Relaxed structures: Al4SiO8

Films of Al4SiO8 with (001) faces were cut to different thicknesses. Each has the bulk's composition, and bare surfaces. Indices refer to the conventional cell of the ordered crystal (C2/m). The in-plane lattice was held at the bulk's, and all atoms relaxed.

The (001) surface of Al4SiO8 (C2/m), 7.4 Å film, relaxed in PBEsol (VASP):
13
Lattice="2.8652 0 0 -1.4326 5.8916 0 0 0 19.8174" pbc="T T F"
O 1.433 5.34 6.576
O 0 2.664 7.202
Al 1.433 3.791 7.342
Al 0 0.829 7.628
O 1.433 0.681 8.688
O 1.433 4.42 9.075
Si 0 5.242 9.909
O 0 0.172 10.742
O 0 3.911 11.129
Al 1.433 3.763 12.189
Al 0 0.801 12.475
O 1.433 1.928 12.615
O 1.433 5.143 13.241

The (001) surface of Al4SiO8 (C2/m), 14.8 Å film, relaxed in PBEsol (VASP):
26
Lattice="2.8652 0 0 -1.4326 5.8916 0 0 0 27.1996" pbc="T T F"
O 1.433 5.325 6.559
O 0 2.694 7.208
Al 1.433 3.812 7.386
Al 0 0.851 7.552
O 1.433 0.693 8.585
O 1.433 4.44 9.147
Si 0 5.363 9.905
O 0 0.42 10.569
O 0 4.439 11.385
Al 0 1.309 12.068
O 1.433 2.277 12.206
Al 1.433 4.121 12.52
O 0 0.04 13.336
O 0 3.902 13.864
Al 0 5.713 14.679
O 1.433 1.664 14.994
Al 0 2.633 15.132
O 1.433 5.395 15.814
O 0 3.522 16.63
Si 1.433 4.471 17.295
O 0 5.394 18.052
O 1.433 3.248 18.615
Al 0 3.091 19.647
Al 1.433 0.129 19.814
O 0 1.248 19.991
O 0 4.508 20.64

The (001) surface of Al4SiO8 (C2/m), 22.1 Å film, relaxed in PBEsol (VASP):
39
Lattice="2.8652 0 0 -1.4326 5.8916 0 0 0 34.5819" pbc="T T F"
O 1.433 5.307 6.558
O 0 2.678 7.209
Al 1.433 3.796 7.388
Al 0 0.834 7.548
O 1.433 0.677 8.579
O 1.433 4.425 9.15
Si 0 5.353 9.904
O 0 0.416 10.56
O 0 4.441 11.392
Al 0 1.321 12.047
O 1.433 2.282 12.194
Al 1.433 4.116 12.529
O 0 0.061 13.319
O 0 3.9 13.867
Al 0 5.743 14.638
O 1.433 1.696 15.042
Al 0 2.682 15.2
O 1.433 5.342 15.73
O 0 3.534 16.75
Si 1.433 4.592 17.291
O 0 5.65 17.832
O 1.433 3.842 18.852
Al 1.433 0.61 19.382
O 0 1.596 19.54
Al 0 3.441 19.944
O 0 5.283 20.715
O 1.433 3.231 21.263
Al 1.433 5.068 22.053
O 0 1.01 22.387
Al 1.433 1.971 22.535
O 0 4.743 23.19
O 1.433 2.876 24.022
Si 0 3.831 24.678
O 1.433 4.758 25.431
O 0 2.615 26.003
Al 1.433 2.458 27.034
Al 1.433 5.387 27.194
O 1.433 0.614 27.372
O 1.433 3.877 28.023
